Relaxed structures: TaNbAsP

Biaxial strain was applied to TaNbAsP in the (010) plane. Positive strain is tensile. Indices refer to the conventional cell of the ordered crystal (Imm2). The atoms and the rest of the lattice relaxed, so that the only stress is the imposed one.

TaNbAsP (Imm2), -3% biaxial strain in the (010) plane, relaxed in PBEsol (VASP):
{"group": "Imm2", "cell": {"a": 3.259, "b": 3.49, "c": 11.12}, "sites": [["As", "2b", 0, 0.5, 0.6669], ["Nb", "2a", 0, 0, 0.4957], ["P", "2a", 0, 0, 0.9198], ["Ta", "2b", 0, 0.5, 0.2523]]}

TaNbAsP (Imm2), -1.5% biaxial strain in the (010) plane, relaxed in PBEsol (VASP):
{"group": "Imm2", "cell": {"a": 3.31, "b": 3.438, "c": 11.291}, "sites": [["As", "2b", 0, 0.5, 0.667], ["Nb", "2a", 0, 0, 0.4956], ["P", "2a", 0, 0, 0.9186], ["Ta", "2b", 0, 0.5, 0.2535]]}

TaNbAsP (Imm2), +1.5% biaxial strain in the (010) plane, relaxed in PBEsol (VASP):
{"group": "Imm2", "cell": {"a": 3.341, "b": 3.411, "c": 11.635}, "sites": [["As", "2b", 0, 0.5, 0.8328], ["Nb", "2a", 0, 0, 0.5051], ["P", "2a", 0, 0, 0.0833], ["Ta", "2b", 0, 0.5, 0.2441]]}

TaNbAsP (Imm2), +3% biaxial strain in the (010) plane, relaxed in PBEsol (VASP):
{"group": "Imm2", "cell": {"a": 3.296, "b": 3.461, "c": 11.807}, "sites": [["As", "2a", 0, 0, 0.8328], ["Nb", "2b", 0, 0.5, 0.5055], ["P", "2b", 0, 0.5, 0.0841], ["Ta", "2a", 0, 0, 0.2429]]}

TaNbAsP (Imm2), +3% biaxial strain in the (010) plane, other dimensions held, relaxed in PBEsol (VASP):
{"group": "Imm2", "cell": {"a": 3.388, "b": 3.461, "c": 11.807}, "sites": [["As", "2b", 0, 0.5, 0.8326], ["Nb", "2a", 0, 0, 0.5052], ["P", "2a", 0, 0, 0.0836], ["Ta", "2b", 0, 0.5, 0.2438]]}
